Computed properties of Cr3WMo2N6 (Cm)

The starting structure is that of MoN (P6_3/mmc), with 1/2 of the Mo replaced by Cr and 1/6 of the Mo replaced by W in one ordered arrangement.

VASP relaxed the cell in PBEsol, with PBE PAW potentials (N, Cr_pv, Mo_sv, W_sv), a 520 eV cutoff, Gaussian smearing of 0.1 eV. A copy was also relaxed with the machine-learned potential SevenNet-l3i5.

Computing times, on virtual CPUs of a shared server
Method | k-points | One run
PBEsol (VASP) | 12×12×5 | 2.9 min on 8 CPUs
SevenNet-l3i5 | n/a | 1 s on 1 CPU
One run is the wall time to compute the 12-atom cell from scratch, at fixed geometry with those k-points, plus any analysis of its bands, orbitals and charges, which differs between methods.

A machine-learned potential finds that this structure, once disturbed, distorts and gains at least 8 meV per atom. The density of states is a broadened average over interpolated bands, and can be 20% or more from the value at the Fermi level itself. The properties listed below are for a state with no moment on Cr. The k-mesh alone can make changes of about 3% in the density of states, so its trend here is hardly resolved.

The crystal is monoclinic (Cm). Its primitive cell in POSCAR format:
Cr3WMo2N6
1.0
-2.763 0 0
1.3815 2.4415 -5.3687
0 -7.2366 -0.0006
N Cr Mo W
6 3 2 1
Direct
0.0255 0.051 0.3071
0.3081 0.6162 0.3565
0.6998 0.3996 0.6425
0.9679 0.9358 0.6974
0.3535 0.7071 0.9726
0.6459 0.2918 0.0182
0.8347 0.6693 0.1642
0.3327 0.6654 0.6808
0.1656 0.3313 0.8269
0.9983 0.9965 0.9966
0.4991 0.9982 0.5069
0.6689 0.3378 0.3301

Property | Method and value
Formation energy (eV/atom) | PBEsol gives −0.612, SevenNet-l3i5 gives −0.447
Volume per atom (Å³) | PBEsol gives 8.95, SevenNet-l3i5 gives 9.26
Bulk modulus (GPa) | SevenNet-l3i5 gives 267
Density of states within 0.4 eV of E_F (states/eV per atom) | PBEsol gives 0.65

It has no band gap in PBEsol, and the states at the Fermi level are mainly Cr d.

At 0 K, SevenNet-l3i5 finds no imaginary vibration in a supercell of 24 atoms.